Monoclinic ZnSnO3 from first principles

The starting structure is that of Al2O3 (C2/m), with Al replaced by equal parts of Zn and Sn in one ordered arrangement.

Method
PBEsol: plane-wave DFT (our DFT code), gave the structure
PBE0@PBE: hybrid DFT (GPAW), at the PBEsol geometry
MACE-MPA-0+D3(BJ): machine-learned potential, relaxed for itself
r2SCAN: meta-GGA DFT (our DFT code), relaxed for itself

Computing times, on virtual CPUs of a shared Intel Xeon (Granite Rapids) server
Method | k-points | One run
PBEsol (our DFT code) | 8×8×5 | 2.1 min on 1 CPU
r2SCAN (our DFT code) | 8×8×5 | 71 s on 1 CPU
PBE0@PBE (GPAW) | 5×5×3 | not given
MACE-MPA-0+D3(BJ) | n/a | under 1 s on 1 CPU
One run is the wall time to compute the 10-atom cell from scratch, at fixed geometry with those k-points, plus any analysis of its bands, orbitals and charges, which differs between methods.

Structure
data_ZnSnO3
_symmetry_space_group_name_H-M 'C2/m'
_symmetry_Int_Tables_number 12
_cell_length_a 12.849
_cell_length_b 3.235
_cell_length_c 6.06
_cell_angle_alpha 90
_cell_angle_beta 104.03
_cell_angle_gamma 90
loop_
_atom_site_label
_atom_site_fract_x
_atom_site_fract_y
_atom_site_fract_z
O1 0.1676 0 0.1047
O2 0.497 0 0.2564
O3 0.1749 0 0.5568
Zn1 0.0844 0 0.7853
Sn1 0.6553 0 0.3052

Zn has 4 O at 1.91 to 2.01 Å; Sn has 6 O at 1.98 to 2.19 Å.

Stability
At 0 K, PBEsol finds no imaginary vibration at the zone centre.

Properties
Property | PBEsol | PBE0@PBE | MACE-MPA-0+D3(BJ) | r2SCAN
Band gap (eV) | 0.80 | 3.33 | n/a | 1.50
Formation energy (eV/atom) | −1.592 | n/a | −1.752 | −1.726
Volume per atom (Å³) | 12.22 | n/a | 12.47 | 12.20
Bulk modulus (GPa) | 129 | n/a | 128 | n/a
Harmonic-mean electron mass (m_e) | 0.170 | n/a | n/a | 0.217
Shear modulus (GPa) | 47 | n/a | 45 | n/a
Highest TO phonon at Γ (cm⁻¹) | 664 | n/a | 646 | n/a

In PBEsol the gap is indirect; the valence edge is mainly O p; the conduction edge is mainly Sn s, O s and Zn s.